Relaxed structures: MnSn2TaO8

In MnSn2TaO8, every Mn atom was replaced by V, Cr or Fe. Each began in the structure of MnSn2TaO8, and the atoms and the lattice relaxed within its symmetry.

MnSn2TaO8 (Immm), spin-polarized, relaxed in HSE06:
{"group": "Immm", "cell": {"a": 6.592, "b": 6.876, "c": 12.336}, "sites": [["Mn", "4j", 0, 0.5, 0.3812], ["O", "4e", 0.1882, 0.5, 0.5], ["O", "4f", 0.1934, 0.5, 0], ["O", "8l", 0, 0.1857, 0.3689], ["O", "8l", 0, 0.1952, 0.1286], ["O", "8m", 0.1959, 0.5, 0.2587], ["Sn", "2a", 0, 0, 0], ["Sn", "2c", 0, 0, 0.5], ["Sn", "4j", 0, 0.5, 0.1303], ["Ta", "4i", 0, 0, 0.2526]]}

MnSn2TaO8 (Immm), spin-polarized, relaxed in r2SCAN+rVV10:
{"group": "Immm", "cell": {"a": 6.585, "b": 6.837, "c": 12.363}, "sites": [["Mn", "4j", 0, 0.5, 0.3811], ["O", "4e", 0.1886, 0.5, 0.5], ["O", "4f", 0.1938, 0.5, 0], ["O", "8l", 0, 0.1878, 0.369], ["O", "8l", 0, 0.1959, 0.1286], ["O", "8m", 0.1962, 0.5, 0.259], ["Sn", "2a", 0, 0, 0], ["Sn", "2c", 0, 0, 0.5], ["Sn", "4j", 0, 0.5, 0.1304], ["Ta", "4i", 0, 0, 0.2529]]}

VSn2TaO8 (Immm), spin-polarized, relaxed in PBEsol:
{"group": "Immm", "cell": {"a": 6.603, "b": 6.688, "c": 12.589}, "sites": [["O", "4e", 0.1847, 0.5, 0.5], ["O", "4f", 0.1938, 0.5, 0], ["O", "8l", 0, 0.1929, 0.1304], ["O", "8l", 0, 0.1986, 0.3691], ["O", "8m", 0.1988, 0.5, 0.2561], ["Sn", "2a", 0, 0, 0], ["Sn", "2c", 0, 0, 0.5], ["Sn", "4j", 0, 0.5, 0.1304], ["Ta", "4i", 0, 0, 0.2533], ["V", "4j", 0, 0.5, 0.3803]]}

VSn2TaO8 (Immm), spin-polarized, relaxed in r2SCAN:
{"group": "Immm", "cell": {"a": 6.609, "b": 6.688, "c": 12.601}, "sites": [["O", "4e", 0.1937, 0.5, 0.5], ["O", "4f", 0.1937, 0.5, 0], ["O", "8l", 0, 0.1934, 0.1309], ["O", "8l", 0, 0.197, 0.3708], ["O", "8m", 0.2006, 0.5, 0.2524], ["Sn", "2a", 0, 0, 0], ["Sn", "2c", 0, 0, 0.5], ["Sn", "4j", 0, 0.5, 0.1292], ["Ta", "4i", 0, 0, 0.253], ["V", "4j", 0, 0.5, 0.379]]}

VSn2TaO8 (Immm), spin-polarized, relaxed in r2SCAN+rVV10:
{"group": "Immm", "cell": {"a": 6.591, "b": 6.666, "c": 12.589}, "sites": [["O", "4e", 0.1937, 0.5, 0.5], ["O", "4f", 0.1938, 0.5, 0], ["O", "8l", 0, 0.1935, 0.1309], ["O", "8l", 0, 0.1974, 0.3708], ["O", "8m", 0.2005, 0.5, 0.2526], ["Sn", "2a", 0, 0, 0], ["Sn", "2c", 0, 0, 0.5], ["Sn", "4j", 0, 0.5, 0.1292], ["Ta", "4i", 0, 0, 0.253], ["V", "4j", 0, 0.5, 0.379]]}

CrSn2TaO8 (Immm), spin-polarized, relaxed in PBEsol:
{"group": "Immm", "cell": {"a": 6.581, "b": 6.669, "c": 12.533}, "sites": [["Cr", "4j", 0, 0.5, 0.38], ["O", "4e", 0.1888, 0.5, 0.5], ["O", "4f", 0.1937, 0.5, 0], ["O", "8l", 0, 0.1933, 0.1308], ["O", "8l", 0, 0.1991, 0.3698], ["O", "8m", 0.1984, 0.5, 0.257], ["Sn", "2a", 0, 0, 0], ["Sn", "2c", 0, 0, 0.5], ["Sn", "4j", 0, 0.5, 0.1308], ["Ta", "4i", 0, 0, 0.254]]}

CrSn2TaO8 (Immm), spin-polarized, relaxed in r2SCAN:
{"group": "Immm", "cell": {"a": 6.588, "b": 6.676, "c": 12.532}, "sites": [["Cr", "4j", 0, 0.5, 0.3799], ["O", "4e", 0.1913, 0.5, 0.5], ["O", "4f", 0.1939, 0.5, 0], ["O", "8l", 0, 0.1938, 0.1304], ["O", "8l", 0, 0.197, 0.3704], ["O", "8m", 0.1989, 0.5, 0.2553], ["Sn", "2a", 0, 0, 0], ["Sn", "2c", 0, 0, 0.5], ["Sn", "4j", 0, 0.5, 0.13], ["Ta", "4i", 0, 0, 0.2536]]}

CrSn2TaO8 (Immm), spin-polarized, relaxed in r2SCAN+rVV10:
{"group": "Immm", "cell": {"a": 6.57, "b": 6.654, "c": 12.518}, "sites": [["Cr", "4j", 0, 0.5, 0.3799], ["O", "4e", 0.1914, 0.5, 0.5], ["O", "4f", 0.194, 0.5, 0], ["O", "8l", 0, 0.194, 0.1304], ["O", "8l", 0, 0.1975, 0.3704], ["O", "8m", 0.1988, 0.5, 0.2555], ["Sn", "2a", 0, 0, 0], ["Sn", "2c", 0, 0, 0.5], ["Sn", "4j", 0, 0.5, 0.1301], ["Ta", "4i", 0, 0, 0.2537]]}

FeSn2TaO8 (Immm), spin-polarized, not the ground state, relaxed in PBEsol:
{"group": "Immm", "cell": {"a": 6.633, "b": 6.736, "c": 12.533}, "sites": [["Fe", "4j", 0, 0.5, 0.3814], ["O", "4e", 0.1936, 0.5, 0.5], ["O", "4f", 0.1937, 0.5, 0], ["O", "8l", 0, 0.1936, 0.1307], ["O", "8l", 0, 0.1953, 0.3701], ["O", "8m", 0.2004, 0.5, 0.2541], ["Sn", "2a", 0, 0, 0], ["Sn", "2c", 0, 0, 0.5], ["Sn", "4j", 0, 0.5, 0.1302], ["Ta", "4i", 0, 0, 0.2536]]}

FeSn2TaO8 (Immm), spin-polarized, not the ground state, relaxed in r2SCAN:
{"group": "Immm", "cell": {"a": 6.628, "b": 6.727, "c": 12.535}, "sites": [["Fe", "4j", 0, 0.5, 0.3814], ["O", "4e", 0.1946, 0.5, 0.5], ["O", "4f", 0.194, 0.5, 0], ["O", "8l", 0, 0.1939, 0.1302], ["O", "8l", 0, 0.1945, 0.3704], ["O", "8m", 0.2004, 0.5, 0.2532], ["Sn", "2a", 0, 0, 0], ["Sn", "2c", 0, 0, 0.5], ["Sn", "4j", 0, 0.5, 0.1297], ["Ta", "4i", 0, 0, 0.2533]]}

FeSn2TaO8 (Immm), spin-polarized, not the ground state, relaxed in r2SCAN+rVV10:
{"group": "Immm", "cell": {"a": 6.61, "b": 6.703, "c": 12.522}, "sites": [["Fe", "4j", 0, 0.5, 0.3814], ["O", "4e", 0.1948, 0.5, 0.5], ["O", "4f", 0.1941, 0.5, 0], ["O", "8l", 0, 0.1941, 0.1302], ["O", "8l", 0, 0.195, 0.3705], ["O", "8m", 0.2003, 0.5, 0.2534], ["Sn", "2a", 0, 0, 0], ["Sn", "2c", 0, 0, 0.5], ["Sn", "4j", 0, 0.5, 0.1297], ["Ta", "4i", 0, 0, 0.2534]]}
